Relaxed structures: Ga3AlSb4

In Ga3AlSb4, every Ga atom was replaced by B or In. Each began in the structure of Ga3AlSb4, and the atoms and the lattice relaxed within its symmetry.

Ga3AlSb4 (Pm), relaxed in r2SCAN+D3(BJ) (our DFT code):
{"group": "Pm", "cell": {"a": 7.104, "b": 4.311, "c": 7.454, "beta": 90.01}, "sites": [["Al", "1a", 0.4997, 0, 0.6669], ["Ga", "1a", 0.9993, 0, 0.3328], ["Ga", "1b", 0.4997, 0.5, 0.1665], ["Ga", "1b", 0.999, 0.5, 0.8339], ["Sb", "1a", 0.1243, 0, 0.6668], ["Sb", "1a", 0.626, 0, 0.332], ["Sb", "1b", 0.1261, 0.5, 0.1669], ["Sb", "1b", 0.6262, 0.5, 0.8341]]}

Ga3AlSb4 (Pm), relaxed in HISS (our DFT code):
{"group": "Pm", "cell": {"a": 7.1, "b": 4.306, "c": 7.458, "beta": 90.01}, "sites": [["Al", "1a", 0.4998, 0, 0.6669], ["Ga", "1a", 0.9994, 0, 0.3327], ["Ga", "1b", 0.4998, 0.5, 0.1665], ["Ga", "1b", 0.9992, 0.5, 0.8339], ["Sb", "1a", 0.1239, 0, 0.6666], ["Sb", "1a", 0.626, 0, 0.332], ["Sb", "1b", 0.1259, 0.5, 0.1668], ["Sb", "1b", 0.6263, 0.5, 0.8346]]}

Ga3AlSb4 (Pm), relaxed in optB88-vdW (CP2K):
{"group": "Pm", "cell": {"a": 7.256, "b": 4.408, "c": 7.608, "beta": 90.03}, "sites": [["Al", "1a", 0.4996, 0, 0.6749], ["Ga", "1a", 0.9996, 0, 0.324], ["Ga", "1b", 0.4993, 0.5, 0.1765], ["Ga", "1b", 0.9993, 0.5, 0.8242], ["Sb", "1a", 0.1266, 0, 0.6595], ["Sb", "1a", 0.6259, 0, 0.3414], ["Sb", "1b", 0.1254, 0.5, 0.1594], ["Sb", "1b", 0.6247, 0.5, 0.8402]]}

B3AlSb4 (Pm), relaxed in r2SCAN (our DFT code):
{"group": "Pm", "cell": {"a": 6.416, "b": 3.839, "c": 6.752, "beta": 90.04}, "sites": [["Al", "1a", 0.4934, 0, 0.6647], ["B", "1a", 0.0012, 0, 0.3231], ["B", "1b", 0.5038, 0.5, 0.1683], ["B", "1b", 0.9971, 0.5, 0.8411], ["Sb", "1a", 0.0901, 0, 0.6641], ["Sb", "1a", 0.6371, 0, 0.3099], ["Sb", "1b", 0.1356, 0.5, 0.1651], ["Sb", "1b", 0.6422, 0.5, 0.8637]]}

B3AlSb4 (Pm), relaxed in PBEsol (our DFT code):
{"group": "Pm", "cell": {"a": 6.372, "b": 3.808, "c": 6.724, "beta": 90.09}, "sites": [["Al", "1a", 0.4926, 0, 0.6634], ["B", "1a", 0.0021, 0, 0.3226], ["B", "1b", 0.503, 0.5, 0.1689], ["B", "1b", 0.998, 0.5, 0.8421], ["Sb", "1a", 0.0873, 0, 0.6638], ["Sb", "1a", 0.6381, 0, 0.3088], ["Sb", "1b", 0.1364, 0.5, 0.1648], ["Sb", "1b", 0.6431, 0.5, 0.8656]]}

B3AlSb4 (Pm), relaxed in r2SCAN+D3(BJ) (our DFT code):
{"group": "Pm", "cell": {"a": 6.389, "b": 3.822, "c": 6.722, "beta": 90.05}, "sites": [["Al", "1a", 0.4932, 0, 0.6647], ["B", "1a", 0.0013, 0, 0.3229], ["B", "1b", 0.5035, 0.5, 0.1687], ["B", "1b", 0.9973, 0.5, 0.841], ["Sb", "1a", 0.0899, 0, 0.6639], ["Sb", "1a", 0.6372, 0, 0.31], ["Sb", "1b", 0.1358, 0.5, 0.165], ["Sb", "1b", 0.6422, 0.5, 0.8638]]}

B3AlSb4 (Pm), relaxed in HISS (our DFT code):
{"group": "Pm", "cell": {"a": 6.363, "b": 3.803, "c": 6.701, "beta": 90.03}, "sites": [["Al", "1a", 0.4934, 0, 0.6645], ["B", "1a", 0.0014, 0, 0.3231], ["B", "1b", 0.5036, 0.5, 0.1684], ["B", "1b", 0.9974, 0.5, 0.8413], ["Sb", "1a", 0.0891, 0, 0.6642], ["Sb", "1a", 0.6373, 0, 0.3091], ["Sb", "1b", 0.1355, 0.5, 0.165], ["Sb", "1b", 0.6427, 0.5, 0.8644]]}

B3AlSb4 (Pm), relaxed in optB88-vdW (CP2K):
{"group": "Pm", "cell": {"a": 6.484, "b": 3.887, "c": 6.822, "beta": 90.0}, "sites": [["Al", "1a", 0.4939, 0, 0.3346], ["B", "1a", 0.001, 0, 0.6766], ["B", "1b", 0.5045, 0.5, 0.8322], ["B", "1b", 0.9965, 0.5, 0.1592], ["Sb", "1a", 0.0916, 0, 0.3357], ["Sb", "1a", 0.6364, 0, 0.689], ["Sb", "1b", 0.1354, 0.5, 0.8348], ["Sb", "1b", 0.641, 0.5, 0.1379]]}

In3AlSb4 (Pm), relaxed in r2SCAN+D3(BJ) (our DFT code):
{"group": "Pm", "cell": {"a": 7.459, "b": 4.53, "c": 7.84, "beta": 90.02}, "sites": [["Al", "1a", 0.5009, 0, 0.667], ["In", "1a", 0.9992, 0, 0.3382], ["In", "1b", 0.5, 0.5, 0.1654], ["In", "1b", 0.9974, 0.5, 0.8289], ["Sb", "1a", 0.1422, 0, 0.6687], ["Sb", "1a", 0.6211, 0, 0.346], ["Sb", "1b", 0.122, 0.5, 0.1655], ["Sb", "1b", 0.6176, 0.5, 0.8203]]}

In3AlSb4 (Pm), relaxed in HISS (our DFT code):
{"group": "Pm", "cell": {"a": 7.442, "b": 4.52, "c": 7.832, "beta": 90.01}, "sites": [["Al", "1a", 0.5009, 0, 0.667], ["In", "1a", 0.9992, 0, 0.3375], ["In", "1b", 0.4999, 0.5, 0.1658], ["In", "1b", 0.9981, 0.5, 0.8292], ["Sb", "1a", 0.1408, 0, 0.6681], ["Sb", "1a", 0.6213, 0, 0.3453], ["Sb", "1b", 0.1221, 0.5, 0.1655], ["Sb", "1b", 0.6182, 0.5, 0.8215]]}

In3AlSb4 (Pm), relaxed in optB88-vdW (CP2K):
{"group": "Pm", "cell": {"a": 7.62, "b": 4.616, "c": 7.998, "beta": 90.01}, "sites": [["Al", "1a", 0.5009, 0, 0.6664], ["In", "1a", 0.9993, 0, 0.3393], ["In", "1b", 0.4996, 0.5, 0.1651], ["In", "1b", 0.9968, 0.5, 0.8286], ["Sb", "1a", 0.1442, 0, 0.6692], ["Sb", "1a", 0.6212, 0, 0.3472], ["Sb", "1b", 0.1216, 0.5, 0.1653], ["Sb", "1b", 0.6168, 0.5, 0.8188]]}

In3AlSb4 (Pm), held on the lattice of Ga3AlSb4, relaxed in r2SCAN (our DFT code):
{"group": "Pm", "cell": {"a": 7.14, "b": 4.334, "c": 7.494, "beta": 90.01}, "sites": [["Al", "1a", 0.502, 0, 0.6578], ["In", "1a", 0.9984, 0, 0.3505], ["In", "1b", 0.5004, 0.5, 0.1529], ["In", "1b", 0.9944, 0.5, 0.8386], ["Sb", "1a", 0.145, 0, 0.6808], ["Sb", "1a", 0.6204, 0, 0.3359], ["Sb", "1b", 0.1223, 0.5, 0.1752], ["Sb", "1b", 0.6175, 0.5, 0.8083]]}

In3AlSb4 (Pm), held on the lattice of Ga3AlSb4, relaxed in PBEsol (our DFT code):
{"group": "Pm", "cell": {"a": 7.108, "b": 4.321, "c": 7.466, "beta": 90.02}, "sites": [["Al", "1a", 0.5002, 0, 0.6355], ["In", "1a", 0.9966, 0, 0.3743], ["In", "1b", 0.4984, 0.5, 0.1289], ["In", "1b", 0.9919, 0.5, 0.8614], ["Sb", "1a", 0.1473, 0, 0.7042], ["Sb", "1a", 0.6212, 0, 0.3129], ["Sb", "1b", 0.1242, 0.5, 0.1975], ["Sb", "1b", 0.6207, 0.5, 0.7853]]}

In3AlSb4 (Pm), held on the lattice of Ga3AlSb4, relaxed in r2SCAN+D3(BJ) (our DFT code):
{"group": "Pm", "cell": {"a": 7.104, "b": 4.311, "c": 7.454, "beta": 90.01}, "sites": [["Al", "1a", 0.5013, 0, 0.6463], ["In", "1a", 0.9971, 0, 0.363], ["In", "1b", 0.4996, 0.5, 0.14], ["In", "1b", 0.9934, 0.5, 0.8507], ["Sb", "1a", 0.1464, 0, 0.6928], ["Sb", "1a", 0.6201, 0, 0.3242], ["Sb", "1b", 0.1233, 0.5, 0.1871], ["Sb", "1b", 0.6192, 0.5, 0.7959]]}

In3AlSb4 (Pm), held on the lattice of Ga3AlSb4, relaxed in HISS (our DFT code):
{"group": "Pm", "cell": {"a": 7.1, "b": 4.306, "c": 7.459, "beta": 90.01}, "sites": [["Al", "1a", 0.5021, 0, 0.667], ["In", "1a", 0.9985, 0, 0.3401], ["In", "1b", 0.5004, 0.5, 0.1632], ["In", "1b", 0.9954, 0.5, 0.8293], ["Sb", "1a", 0.1435, 0, 0.6705], ["Sb", "1a", 0.6208, 0, 0.3449], ["Sb", "1b", 0.1223, 0.5, 0.1659], ["Sb", "1b", 0.6174, 0.5, 0.8191]]}

In3AlSb4 (Pm), held on the lattice of Ga3AlSb4, relaxed in optB88-vdW (CP2K):
{"group": "Pm", "cell": {"a": 7.259, "b": 4.406, "c": 7.611, "beta": 90.02}, "sites": [["Al", "1a", 0.5022, 0, 0.6575], ["In", "1a", 0.9989, 0, 0.3512], ["In", "1b", 0.5, 0.5, 0.1533], ["In", "1b", 0.9938, 0.5, 0.8377], ["Sb", "1a", 0.147, 0, 0.6813], ["Sb", "1a", 0.6204, 0, 0.3371], ["Sb", "1b", 0.1216, 0.5, 0.1748], ["Sb", "1b", 0.6164, 0.5, 0.8071]]}
